Relaxed structures: SnGe5Si2

Hydrostatic pressure was applied to SnGe5Si2. The atoms and the lattice relaxed at each pressure.

SnGe5Si2 (R3m), at 1.5 GPa, relaxed in PBE (VASP):
{"group": "R3m", "cell": {"a": 4.069, "c": 39.884}, "sites": [["Ge", "3a", 0, 0, 0.1868], ["Ge", "3a", 0, 0, 0.2489], ["Ge", "3a", 0, 0, 0.685], ["Ge", "3a", 0, 0, 0.9359], ["Ge", "3a", 0, 0, 0.998], ["Si", "3a", 0, 0, 0.4425], ["Si", "3a", 0, 0, 0.5012], ["Sn", "3a", 0, 0, 0.7516]]}

SnGe5Si2 (R3m), at 3 GPa, relaxed in PBE (VASP):
{"group": "R3m", "cell": {"a": 4.039, "c": 39.612}, "sites": [["Ge", "3a", 0, 0, 0.0021], ["Ge", "3a", 0, 0, 0.0641], ["Ge", "3a", 0, 0, 0.315], ["Ge", "3a", 0, 0, 0.7511], ["Ge", "3a", 0, 0, 0.8132], ["Si", "3a", 0, 0, 0.4987], ["Si", "3a", 0, 0, 0.5574], ["Sn", "3a", 0, 0, 0.2485]]}

SnGe5Si2 (R3m), at 4.5 GPa, relaxed in PBE (VASP):
{"group": "R3m", "cell": {"a": 4.012, "c": 39.372}, "sites": [["Ge", "3a", 0, 0, 0.1868], ["Ge", "3a", 0, 0, 0.2489], ["Ge", "3a", 0, 0, 0.685], ["Ge", "3a", 0, 0, 0.9359], ["Ge", "3a", 0, 0, 0.9979], ["Si", "3a", 0, 0, 0.4426], ["Si", "3a", 0, 0, 0.5014], ["Sn", "3a", 0, 0, 0.7514]]}
